Relaxed structures: Hf2Zr4TiN7

One point defect at a time was put into Hf2Zr4TiN7: N vacancy (site 4 of 7); N vacancy (site 6 of 7); Zr vacancy (site 4 of 4). The perfect cell has 42 atoms. Its lattice was held, and the atoms relaxed.

Hf2Zr4TiN7 (Cm), relaxed in r2SCAN:
{"group": "Cm", "cell": {"a": 5.546, "b": 3.202, "c": 18.347, "beta": 95.78}, "sites": [["Hf", "2a", 0.2118, 0, 0.6359], ["Hf", "2a", 0.4273, 0.5, 0.7814], ["N", "2a", 0.0694, 0.5, 0.7085], ["N", "2a", 0.1458, 0, 0.4375], ["N", "2a", 0.215, 0.5, 0.1452], ["N", "2a", 0.2833, 0, 0.8499], ["N", "2a", 0.3561, 0.5, 0.5681], ["N", "2a", 0.4308, 0, 0.2921], ["N", "2a", 0.4997, 0.5, 0.999], ["Ti", "2a", 0.0004, 0.5, 0.501], ["Zr", "2a", 0.0726, 0, 0.2182], ["Zr", "2a", 0.1417, 0.5, 0.9257], ["Zr", "2a", 0.2886, 0.5, 0.3656], ["Zr", "2a", 0.3575, 0, 0.072]]}

Hf2Zr4TiN7 (Cm), relaxed in PBEsol:
{"group": "Cm", "cell": {"a": 5.508, "b": 3.18, "c": 18.22, "beta": 95.78}, "sites": [["Hf", "2a", 0.0728, 0, 0.2187], ["Hf", "2a", 0.2881, 0.5, 0.3641], ["N", "2a", 0.0003, 0, 0.001], ["N", "2a", 0.0693, 0.5, 0.708], ["N", "2a", 0.1443, 0, 0.4329], ["N", "2a", 0.2165, 0.5, 0.1493], ["N", "2a", 0.2849, 0, 0.8547], ["N", "2a", 0.3541, 0.5, 0.5623], ["N", "2a", 0.4306, 0, 0.2915], ["Ti", "2a", 0.4996, 0, 0.4991], ["Zr", "2a", 0.1425, 0.5, 0.928], ["Zr", "2a", 0.2115, 0, 0.6346], ["Zr", "2a", 0.3582, 0, 0.0741], ["Zr", "2a", 0.4273, 0.5, 0.7817]]}

A neutral N vacancy (site 4 of 7) in Hf2Zr4TiN7 (Cm), 42-atom cell, relaxed in r2SCAN:
41
Lattice="-4.803 -2.773 0 4.803 -2.773 0 1.601 0.9243 18.2532" pbc="T T T"
N -1.602 -2.773 0.018
N 1.601 -2.773 0.027
N 0 0 0.027
Zr 0 -3.696 1.36
Zr -1.6 -0.925 1.36
Zr 1.599 -0.926 1.36
N 1.6 -4.621 2.74
N 0.001 -1.848 2.738
N 3.202 -1.85 2.74
Hf -1.599 -2.772 3.989
Hf 1.599 -2.771 3.99
Hf 0 -0.003 3.99
N 0.002 -3.682 5.311
N -1.587 -0.931 5.311
N 1.586 -0.933 5.312
Hf 1.602 -4.62 6.628
Hf 3.204 -1.849 6.628
Hf 0 -1.849 6.7
N -1.577 -2.759 7.899
N 1.578 -2.759 7.899
N 0.001 -0.027 7.899
Ti 0 -3.828 9.063
Ti 3.089 -3.632 9.063
Ti 1.716 -0.858 9.061
N -3.201 -1.849 10.258
N 3.202 -1.848 10.258
Zr -1.636 -2.793 11.6
Zr 1.634 -2.793 11.596
Zr 4.803 -2.734 11.596
N 0 -3.698 12.946
N 3.201 -3.697 12.946
N 1.599 -0.925 12.948
Zr 1.6 -4.621 14.26
Zr 3.202 -1.85 14.26
Zr -0.001 -1.849 14.262
N -1.591 -2.767 15.599
N 1.594 -2.772 15.6
N -0.002 -0.007 15.6
Zr 0 -3.702 16.947
Zr 3.198 -3.695 16.947
Zr 1.605 -0.922 16.941

A neutral N vacancy (site 4 of 7) in Hf2Zr4TiN7 (Cm), 42-atom cell, relaxed in PBEsol:
41
Lattice="-4.7702 -2.7541 0 4.7702 -2.7541 0 1.5901 0.918 18.1274" pbc="T T T"
N -1.59 -2.754 0.019
N 1.59 -2.754 0.026
N 0 0 0.026
Zr 0 -3.671 1.346
Zr -1.59 -0.918 1.346
Zr 1.588 -0.919 1.346
N 1.59 -4.59 2.705
N 0.001 -1.836 2.704
N 3.18 -1.837 2.705
Hf -1.588 -2.753 3.963
Hf 1.588 -2.753 3.963
Hf 0 -0.002 3.963
N 0.001 -3.657 5.276
N -1.577 -0.924 5.276
N 1.575 -0.926 5.277
Hf 1.59 -4.589 6.577
Hf 0 -1.836 6.648
Hf 3.181 -1.837 6.577
N -1.565 -2.74 7.862
N 1.566 -2.74 7.862
N 0 -0.028 7.862
Ti 0 -3.811 8.999
Ti 3.06 -3.603 8.999
Ti 1.712 -0.848 8.997
N -3.18 -1.836 10.189
N 3.18 -1.836 10.189
Zr -1.636 -2.78 11.532
Zr 1.635 -2.78 11.53
Zr 4.77 -2.702 11.53
N 0 -3.669 12.849
N -1.588 -0.92 12.849
N 1.585 -0.921 12.85
Zr 1.589 -4.589 14.167
Zr 0 -1.836 14.161
Zr 3.181 -1.837 14.167
N 1.583 -2.752 15.494
N -1.581 -2.749 15.492
N -0.002 -0.007 15.494
Zr 0 -3.676 16.828
Zr 3.177 -3.67 16.828
Zr 1.593 -0.916 16.822

A neutral N vacancy (site 6 of 7) in Hf2Zr4TiN7 (Cm), 42-atom cell, relaxed in r2SCAN:
41
Lattice="-4.803 -2.773 0 4.803 -2.773 0 1.601 0.9243 18.2532" pbc="T T T"
N 0.002 -5.538 0.028
N -1.593 -2.775 0.028
N 1.595 -2.776 0.03
Zr -0.001 -3.698 1.363
Zr -1.599 -0.924 1.365
Zr 1.602 -0.923 1.365
N -3.201 -1.848 2.723
N 0.001 -1.848 2.723
N 3.204 -1.847 2.724
Hf -1.635 -2.751 3.999
Hf 1.64 -2.75 3.996
Hf 0.002 -0.04 3.999
N 3.201 -3.696 5.32
N 1.601 -0.926 5.32
Hf -3.161 -1.875 6.642
Hf 3.156 -1.875 6.646
Hf -0.002 -1.8 6.642
N -1.604 -2.772 7.896
N 1.6 -2.773 7.896
N -0.001 -0.003 7.896
Ti 0 -3.697 9.083
Ti -1.602 -0.927 9.094
Ti 1.598 -0.924 9.094
N 1.592 -4.618 10.265
N -0.001 -1.859 10.265
N 3.21 -1.844 10.263
Zr -1.604 -2.773 11.585
Zr 1.603 -2.772 11.582
Zr -0.001 -0.003 11.585
N 0 -3.697 12.922
N -1.601 -0.925 12.926
N 1.6 -0.924 12.926
Zr -3.202 -1.849 14.267
Zr 0 -1.849 14.267
Zr 3.201 -1.849 14.268
N -1.601 -2.772 15.596
N 1.601 -2.773 15.606
N 0.001 0 15.596
Zr -0.002 -3.698 16.941
Zr -1.596 -0.926 16.941
Zr 1.602 -0.92 16.941

A neutral N vacancy (site 6 of 7) in Hf2Zr4TiN7 (Cm), 42-atom cell, relaxed in PBEsol:
41
Lattice="-4.7702 -2.7541 0 4.7702 -2.7541 0 1.5901 0.918 18.1274" pbc="T T T"
N 0.001 -5.5 0.024
N -1.583 -2.757 0.024
N 1.584 -2.758 0.026
Zr -1.589 -0.918 1.348
Zr 1.591 -0.917 1.348
Zr -0.001 -3.673 1.355
N 1.587 -4.588 2.701
N 0.001 -1.839 2.701
N 3.185 -1.833 2.701
Hf -1.634 -2.727 3.963
Hf 1.638 -2.727 3.961
Hf 0.001 -0.052 3.963
N 3.179 -3.671 5.285
N 1.591 -0.919 5.285
Hf -3.131 -1.866 6.605
Hf 3.128 -1.866 6.608
Hf -0.001 -1.779 6.605
N -1.589 -2.755 7.852
N 1.587 -2.756 7.851
N 4.77 -2.753 7.852
Ti 0 -3.672 9.018
Ti -1.59 -0.92 9.041
Ti 1.588 -0.917 9.041
N 1.582 -4.586 10.192
N -0.001 -1.845 10.192
N 3.188 -1.832 10.189
Zr -1.592 -2.754 11.509
Zr 1.592 -2.753 11.505
Zr -0.001 -0.001 11.509
N 0 -3.672 12.835
N -1.59 -0.918 12.837
N 1.59 -0.918 12.837
Zr -3.18 -1.836 14.167
Zr 0 -1.836 14.167
Zr 3.18 -1.836 14.168
N -1.59 -2.754 15.488
N 1.59 -2.754 15.496
N 0 0 15.488
Zr -0.002 -3.673 16.822
Zr -1.587 -0.919 16.821
Zr 1.591 -0.915 16.821

A neutral Zr vacancy (site 4 of 4) in Hf2Zr4TiN7 (Cm), 42-atom cell, relaxed in r2SCAN:
41
Lattice="-4.803 -2.773 0 4.803 -2.773 0 1.601 0.9243 18.2532" pbc="T T T"
Zr 3.202 -3.694 1.334
Zr 1.604 -0.926 1.334
N -3.145 -1.881 2.762
N 3.148 -1.88 2.759
N 0.001 -1.784 2.762
Hf -1.547 -2.802 3.932
Hf 1.554 -2.8 3.941
Hf 4.805 -2.712 3.932
N 0 -3.697 5.314
N -1.598 -0.923 5.291
N 1.604 -0.923 5.291
Hf 1.59 -4.617 6.621
Hf -0.001 -1.861 6.621
Hf 3.216 -1.84 6.626
N -1.603 -2.771 7.873
N 1.605 -2.771 7.873
N 0.001 -0.002 7.873
Ti -0.009 -3.703 9.131
Ti -1.586 -0.935 9.093
Ti 1.599 -0.906 9.093
N -3.202 -1.854 10.266
N -0.004 -1.846 10.266
N 3.205 -1.847 10.266
Zr -1.605 -2.771 11.602
Zr 1.601 -2.773 11.56
Zr -0.001 -0.004 11.602
N -0.001 -3.698 12.939
N 3.199 -3.697 12.94
N 1.6 -0.927 12.94
Zr 1.601 -4.597 14.297
Zr 0.022 -1.861 14.297
Zr 3.177 -1.863 14.294
N -1.604 -2.774 15.634
N 1.601 -2.773 15.605
N -0.002 -0.002 15.634
Zr 0.059 -3.663 16.994
Zr 3.137 -3.662 17.001
Zr 1.599 -0.998 17.001
N -0.065 -1.811 18.25
N 3.264 -1.813 18.25
N 1.601 0.849 18.25

A neutral Zr vacancy (site 4 of 4) in Hf2Zr4TiN7 (Cm), 42-atom cell, relaxed in PBEsol:
41
Lattice="-4.7702 -2.7541 0 4.7702 -2.7541 0 1.5901 0.918 18.1274" pbc="T T T"
N -1.646 -2.722 -0.002
N 1.644 -2.723 -0.002
N 0 -0.064 -0.002
Zr 3.18 -3.67 1.327
Zr 1.592 -0.92 1.327
N -3.131 -1.864 2.726
N 3.134 -1.863 2.724
N 0 -1.78 2.726
Hf -1.54 -2.782 3.908
Hf 1.545 -2.78 3.915
Hf 4.771 -2.697 3.908
N 0 -3.672 5.278
N -1.588 -0.917 5.254
N 1.592 -0.916 5.254
Hf 1.58 -4.585 6.575
Hf -0.001 -1.847 6.575
Hf 3.192 -1.829 6.578
N -1.592 -2.753 7.836
N 1.593 -2.752 7.837
N 0 -0.002 7.836
Ti -1.582 -0.924 9.033
Ti 1.589 -0.908 9.033
Ti -0.005 -3.675 9.062
N -3.18 -1.84 10.192
N -0.003 -1.834 10.192
N 3.182 -1.835 10.192
Zr -1.593 -2.753 11.522
Zr 1.59 -2.754 11.494
Zr -0.001 -0.003 11.522
N -0.001 -3.673 12.849
N 3.179 -3.672 12.85
N 1.589 -0.919 12.85
Zr 1.59 -4.572 14.196
Zr 0.016 -1.845 14.196
Zr 3.162 -1.847 14.194
N -1.592 -2.754 15.527
N 1.59 -2.754 15.497
N -0.001 -0.002 15.527
Zr 0.052 -3.642 16.872
Zr 3.124 -3.641 16.878
Zr 1.589 -0.983 16.878
